Ba2SrMgO (P4/mmm)

Ba2SrMgO was derived from Ba3MgO (Pm-3m) by replacing 33.3% of the Ba by Sr in an ordered pattern.

We optimised the atoms and lattice with plane-wave r2SCAN in our DFT code, keeping the symmetry. For comparison we relaxed it with the hybrid HSE06 (our DFT code), PBEsol (our DFT code) and the machine-learned potential SevenNet-0.

Computing times, on virtual CPUs of a shared AMD EPYC server
Method | k-points | One run
r2SCAN (our DFT code) | 7×7×7 | 40 s on 1 CPU
r2SCAN (VASP) | 7×7×7 | not given
PBEsol (our DFT code) | 7×7×7 | 23 s on 1 CPU
LAK (VASP) | 7×7×7 | not given
OFR2 (VASP) | 7×7×7 | not given
HSE06 (our DFT code) | 6×6×6 | 62 s on 4 CPUs
SevenNet-0 | n/a | under 1 s on 1 CPU
One run is the wall time to compute the 5-atom cell from scratch, at fixed geometry with those k-points, plus any analysis of its bands, orbitals and charges, which differs between methods.

HSE06 tends to make a metal's bands too wide and its moments too large, so a GGA is often nearer to measurement. The density of states is a broadened average over interpolated bands, and can be 20% or more from the value at the Fermi level itself.

Formation energy (eV/atom): r2SCAN gives −1.126, HSE06 gives −1.024, PBEsol gives −1.070, SevenNet-0 gives −1.094
Volume per atom (Å³): r2SCAN gives 33.42, HSE06 gives 33.59, PBEsol gives 31.86, SevenNet-0 gives 33.83
Bulk modulus (GPa): HSE06 gives 28, PBEsol gives 30, SevenNet-0 gives 33
Density of states within 0.4 eV of E_F (states/eV per atom): r2SCAN gives 0.75, HSE06 gives 0.66, PBEsol gives 0.80
Shear modulus (GPa): PBEsol gives 16, SevenNet-0 gives 14
Debye temperature from elasticity (K): PBEsol gives 207, SevenNet-0 gives 191

It has no band gap in r2SCAN. It has none in HSE06 either.

At 0 K, r2SCAN finds no imaginary vibration at the zone centre, though HSE06 finds it unstable, with imaginary vibration at the zone centre (down to 51i cm⁻¹).

The crystal is tetragonal (P4/mmm). Its primitive cell in JSON:
{"lattice_angstrom": [[-5.1247, 0.0, 0.0], [0.0, -5.7102, 0.0], [0.0, 0.0, 5.7102]], "species": ["O", "Mg", "Sr", "Ba", "Ba"], "fractional": [[0.5, 0.5, 0.5], [0.0, 0.0, 0.0], [0.0, 0.5, 0.5], [0.5, 0.0, 0.5], [0.5, 0.5, 0.0]]}